Relaxed structures: Au8Ag3Ga2

One point defect at a time was put into Au8Ag3Ga2: Ag vacancy (10-fold site); Ga-on-Au antisite (9-fold site); Ag-on-Au antisite (9-fold site). The perfect cell has 26 atoms. Its lattice was held, and the atoms relaxed.

Au8Ag3Ga2 (Cmmm), relaxed in r2SCAN+SOC:
{"group": "Cmmm", "cell": {"a": 7.785, "b": 15.707, "c": 3.964}, "sites": [["Ag", "2a", 0, 0, 0], ["Ag", "4h", 0.2173, 0.5, 0.5], ["Au", "4j", 0, 0.1342, 0.5], ["Au", "4j", 0, 0.3559, 0.5], ["Au", "8p", 0.246, 0.365, 0], ["Ga", "4i", 0, 0.2468, 0]]}

A neutral Ag vacancy (10-fold site) in Au8Ag3Ga2 (Cmmm), 26-atom cell, relaxed in r2SCAN:
{"group": "Amm2", "cell": {"a": 8.009, "b": 15.588, "c": 7.831}, "sites": [["Ag", "2a", 0, 0, 0.2725], ["Ag", "2b", 0.5, 0, 0.2773], ["Ag", "2b", 0.5, 0, 0.7211], ["Ag", "4c", 0.2457, 0, 0.9934], ["Au", "4d", 0, 0.1346, 0.9977], ["Au", "4d", 0, 0.1398, 0.5051], ["Au", "4e", 0.5, 0.1341, 0.0011], ["Au", "4e", 0.5, 0.144, 0.5007], ["Au", "8f", 0.2486, 0.1339, 0.2552], ["Au", "8f", 0.2488, 0.1357, 0.7469], ["Ga", "8f", 0.2482, 0.2477, 0.0011]]}

A neutral Ag vacancy (10-fold site) in Au8Ag3Ga2 (Cmmm), 26-atom cell, relaxed in PBEsol:
{"group": "Amm2", "cell": {"a": 7.925, "b": 15.539, "c": 7.722}, "sites": [["Ag", "2a", 0, 0, 0.2767], ["Ag", "2a", 0, 0, 0.722], ["Ag", "2b", 0.5, 0, 0.2714], ["Ag", "4c", 0.254, 0, 0.9939], ["Au", "4d", 0, 0.133, 0.0012], ["Au", "4d", 0, 0.1427, 0.5006], ["Au", "4e", 0.5, 0.1333, 0.9974], ["Au", "4e", 0.5, 0.1385, 0.5052], ["Au", "8f", 0.251, 0.1344, 0.7467], ["Au", "8f", 0.2515, 0.1329, 0.2554], ["Ga", "8f", 0.252, 0.2476, 0.0012]]}

A neutral Ga-on-Au antisite (9-fold site) in Au8Ag3Ga2 (Cmmm), 26-atom cell, relaxed in r2SCAN:
26
Lattice="-7.8311 0 0.0066 0 8.0086 0 -3.9221 0 -7.7909" pbc="T T T"
Ag -3.928 0 -7.788
Ag -9.563 2.014 -7.78
Ag -9.563 5.994 -7.78
Au -9.728 0 -5.721
Au -5.907 0 -5.69
Au -3.924 2.013 -5.699
Au -9.759 4.004 -5.701
Au -5.912 4.004 -5.679
Au -3.924 5.996 -5.699
Au -7.827 2.012 -5.521
Au -7.827 5.997 -5.521
Ga -3.862 0 -4.001
Ga -3.907 4.004 -3.934
Ga -7.81 0 -3.847
Ga -7.872 4.004 -3.817
Au -3.984 1.937 -2.281
Au -3.984 6.072 -2.281
Au -1.988 0 -2.09
Au -7.79 1.965 -2.123
Au -5.839 4.004 -2.094
Au -2.03 4.004 -2.103
Au -7.79 6.043 -2.123
Ga -5.781 0 -1.87
Ag -2.217 2.012 -0.016
Ag -0.027 4.004 -0.029
Ag -2.217 5.996 -0.016

A neutral Ga-on-Au antisite (9-fold site) in Au8Ag3Ga2 (Cmmm), 26-atom cell, relaxed in PBEsol:
26
Lattice="-7.7215 0 0.0065 0 7.9253 0 -3.8672 0 -7.7662" pbc="T T T"
Ag -3.884 0 -7.765
Ag -9.428 2.018 -7.754
Ag -9.428 5.907 -7.754
Au -9.589 0 -5.753
Au -5.829 0 -5.688
Au -3.87 1.99 -5.7
Au -9.624 3.963 -5.687
Au -5.832 3.963 -5.68
Au -3.87 5.936 -5.7
Au -7.717 1.99 -5.515
Au -7.717 5.935 -5.515
Ga -3.79 0 -3.998
Ga -3.857 3.963 -3.927
Ga -7.721 0 -3.838
Ga -7.757 3.963 -3.805
Au -3.924 1.915 -2.264
Au -3.924 6.01 -2.264
Au -1.964 0 -2.064
Au -7.68 1.942 -2.099
Au -5.755 3.963 -2.082
Au -2.003 3.963 -2.076
Au -7.68 5.983 -2.099
Ga -5.693 0 -1.799
Ag -2.185 1.994 -0.015
Ag -0.027 3.963 -0.029
Ag -2.185 5.931 -0.015

A neutral Ag-on-Au antisite (9-fold site) in Au8Ag3Ga2 (Cmmm), 26-atom cell, relaxed in r2SCAN:
26
Lattice="-7.8311 0 0.0066 0 8.0086 0 -3.9221 0 -7.7909" pbc="T T T"
Ag -3.934 0 -7.79
Ag -6.142 2.001 -7.781
Ag -6.142 6.007 -7.781
Au -9.746 0 -5.746
Au -3.92 2.004 -5.703
Au -9.761 4.004 -5.669
Au -5.917 4.004 -5.691
Au -3.92 6.005 -5.703
Au -5.91 0 -5.637
Au -7.836 2.005 -5.519
Au -7.836 6.004 -5.519
Ga -3.855 0 -3.969
Ga -3.923 4.004 -3.95
Ga -7.887 0 -3.841
Ga -7.836 4.004 -3.827
Au -3.916 1.993 -2.279
Au -3.916 6.015 -2.279
Au -2.003 0 -2.067
Au -7.827 1.987 -2.096
Au -5.837 4.004 -2.106
Au -1.995 4.004 -2.088
Au -7.827 6.021 -2.096
Ag -5.827 0 -2.044
Ag -5.619 2.034 -0.006
Ag -0.008 4.004 -0.008
Ag -5.619 5.974 -0.006

A neutral Ag-on-Au antisite (9-fold site) in Au8Ag3Ga2 (Cmmm), 26-atom cell, relaxed in PBEsol:
26
Lattice="-7.7215 0 0.0065 0 7.9253 0 -3.8672 0 -7.7662" pbc="T T T"
Ag -6.052 1.983 -7.759
Ag -6.052 5.942 -7.759
Au -9.609 0 -5.736
Au -5.831 0 -5.656
Au -3.865 1.982 -5.702
Au -9.622 3.963 -5.674
Au -5.835 3.963 -5.689
Au -3.865 5.944 -5.702
Au -7.726 1.982 -5.514
Au -7.726 5.943 -5.514
Ga -3.813 0 -3.955
Ga -3.866 3.963 -3.942
Ga -7.766 0 -3.82
Ga -7.728 3.963 -3.812
Au -3.863 1.974 -2.256
Au -3.863 5.951 -2.256
Au -7.718 1.969 -2.067
Au -5.754 3.963 -2.08
Au -1.969 3.963 -2.065
Au -7.718 5.956 -2.067
Ag -5.746 0 -2.033
Au -1.977 0 -2.046
Ag -0.008 0 0
Ag -5.543 2.008 -0.004
Ag -0.006 3.963 -0.005
Ag -5.543 5.917 -0.004

A neutral Ag-on-Au antisite (9-fold site) in Au8Ag3Ga2 (Cmmm), 26-atom cell, relaxed in r2SCAN+SOC:
26
Lattice="-7.7845 0 0.0065 0 7.9276 0 -3.8988 0 -7.8503" pbc="T T T"
Ag -3.913 0 -7.849
Ag -6.127 1.98 -7.841
Ag -6.127 5.948 -7.841
Au -9.692 0 -5.794
Au -3.898 1.983 -5.751
Au -3.898 5.945 -5.751
Au -5.872 0 -5.68
Au -9.706 3.964 -5.712
Au -5.879 3.964 -5.737
Au -7.79 1.983 -5.565
Au -7.79 5.944 -5.565
Ga -3.827 0 -3.998
Ga -3.902 3.964 -3.982
Ga -7.843 0 -3.869
Ga -7.789 3.964 -3.857
Au -3.889 1.976 -2.293
Au -3.889 5.952 -2.293
Ag -5.794 0 -2.057
Au -1.987 0 -2.084
Au -7.782 1.969 -2.106
Au -5.806 3.964 -2.122
Au -1.98 3.964 -2.102
Au -7.782 5.958 -2.106
Ag -5.565 2.019 -0.006
Ag -0.009 3.964 -0.007
Ag -5.565 5.908 -0.006
